Computed properties of CaCd2GeSi (I4mm)

CaCd2GeSi was derived from CaAg2GeSi (I4mm) by replacing Ag by Cd.

r2SCAN: meta-GGA DFT (our DFT code), gave the structure
PBEsol: plane-wave DFT (our DFT code), relaxed for itself

Computing times, on virtual CPUs of a shared AMD EPYC server
Method | k-points | One run
r2SCAN (our DFT code) | 9×9×9 | 80 s on 1 CPU
PBEsol (our DFT code) | 9×9×9 | 34 s on 1 CPU
r2SCAN+D3(BJ)-ATM (our DFT code) | 9×9×9 | 39 s on 1 CPU
OFR2 (VASP) | 9×9×9 | not given
HSE06 (our DFT code) | 7×7×7 | 65 s on 4 CPUs
HSE12+SOC (our DFT code) | 7×7×7 | 2 min on 16 CPUs
One run is the wall time to compute the 5-atom cell from scratch, at fixed geometry with those k-points, plus any analysis of its bands, orbitals and charges, which differs between methods.

The plasma energy is the unscreened one, from the bands' slopes on the Fermi surface, which was sampled on a fine grid of its own, and not on the k-mesh. It is not the plasmon's energy, which is shifted by transitions between bands. Among metals that have been measured, Drude fits to optical data mostly come within 10% of such values for simple and noble metals. They are up to about 40% lower for transition metals and their compounds, and lower still for strongly correlated ones. The mean over directions is a root mean square. The product ρλ of resistivity and mean free path follows from the Fermi surface alone, which was sampled on a fine grid of its own, and not on the k-mesh. It assumes one mean free path λ for all electrons, and gives neither ρ nor λ by itself. The smaller it is, the less resistivity a thin film's or wire's surfaces add. As a guide to real films it is rough: among metals that have been measured, fits to resistivity against thickness match it for some, and are larger for most, at times tenfold. The mean over directions is a harmonic one, and can be far from the value in any one direction: here the values in the basal plane and along c differ by a factor of up to 2.0.

Property | Method and value
Formation energy (eV/atom) | r2SCAN gives −0.225, PBEsol gives −0.227
Volume per atom (Å³) | r2SCAN gives 22.21, PBEsol gives 21.62
Drude plasma energy (mean over directions), in eV | r2SCAN gives 4.31, PBEsol gives 4.98
Resistivity times mean free path, ρλ (mean over directions), in 10⁻¹⁶ Ω m² | r2SCAN gives 17.9, PBEsol gives 15.0

It has no band gap in r2SCAN. It has none in HSE06 or HSE12+SOC either. BLYP in the program VASP disagrees on the volume per atom, giving 24.58 Å³.

At 0 K, the machine-learned potential MACE-MPA-0 finds no imaginary vibration in a supercell of 40 atoms.

Tetragonal, I4mm (No. 107), with a = 4.414 Å, c = 11.399 Å
Si 2a (0, 0, 0.3926)
Ca 2a (0, 0, 0.0019)
Ge 2a (0, 0, 0.6037)
Cd 4b (0, 1/2, 0.2535)